Computed properties of MnGe2O5 (P-1)

This crystal was built from CdGe2O5 (P-1) by replacing Cd by Hg, then replacing Hg by Mn.

Method
The geometry is from r2SCAN (VASP, 520 eV cutoff) under symmetry constraints. Single-point runs followed with G0W0@HSE06 (VASP).

Computing times, on virtual CPUs of a shared Intel Xeon server
Method | k-points | One run
r2SCAN (VASP) | 5×5×4 | not given
r2SCAN (GPAW) | 5×5×4 | 11 min on 8 CPUs
SCAN (VASP) | 5×5×4 | not given
TASK (VASP) | 5×5×4 | not given
TPSSh (VASP) | 3×3×2 | not given
HSE06 (VASP) | 3×3×2 | not given
G0W0@HSE06 (VASP) | 2×2×2 | not given
evGW0@r2SCAN (VASP) | 2×2×2 | not given
PBEsol+DMFT (w2dynamics) | 8×8×6 | not given
One run is the wall time to compute the 16-atom cell from scratch, at fixed geometry with those k-points, plus any analysis of its bands, orbitals and charges, which differs between methods. DMFT's k-points and times are for primitive cells, which can have fewer atoms, and one run covers its bands and all the iterations of its loop.

The G0W0@HSE06 gap is rough, as its basis and k-mesh aren't fully converged. The formation energy's elemental references include antiferromagnetic fcc Mn. Bulk MnGe2O5 was computed with parallel spins. At its relaxed geometry under PBEsol, one antiparallel start ends about 20 meV per magnetic atom lower, so the moment, gap and stability given are not the ground state's.

Properties
Band gap (eV): r2SCAN gives 1.19, G0W0@HSE06 gives 3.89
Formation energy (eV/atom): r2SCAN gives −1.884
Spin moment per atom (μB): r2SCAN gives 0.63
Volume per atom (Å³): r2SCAN gives 10.70

In r2SCAN the valence edge is mainly Mn d and O p; the conduction edge is mainly Ge s and O s. In GPAW, r2SCAN gives a band gap of 1.05 eV. The self-consistent evGW0@r2SCAN in the program VASP gives a band gap of 3.48 eV. Dynamical mean-field theory (PBEsol+DMFT in w2dynamics; U = 6.8 eV and J = 0.76 eV on Mn d; a static U of 8 eV on O p) describes the paramagnet at 600 K. Such results depend on U and J, and a gap is typically 0.6 eV off. The paramagnet is an insulator, whose gap is set by a wide band with few states. It has a gap of about 3.1 eV and unscreened d moments of up to 4.9 μB.

Stability
At 0 K, the machine-learned potential MACE-MPA-0 finds no imaginary vibration in a supercell of 32 atoms.

Structure
The crystal is triclinic (P-1). Its primitive cell in extended XYZ format, in Å:
16
Lattice="5.1951 -0.1246 0.0482 -1.6877 5.2681 -0.0425 -1.2979 -2.3185 6.3032" pbc="T T T"
O -2.105 1.459 5.407
O 4.315 1.366 0.902
O -1.381 4.413 1.556
O 3.59 -1.588 4.753
O 0.168 0.394 3.889
O 2.042 2.431 2.42
O -0.723 3.141 3.627
O 2.933 -0.316 2.682
O 1.663 0.954 0.158
O 0.547 1.871 6.15
Ge 0 0 0
Ge -0.649 -1.159 3.152
Ge -0.504 1.781 4.735
Ge 2.714 1.044 1.574
Mn 0.282 3.155 1.505
Mn 1.927 -0.33 4.804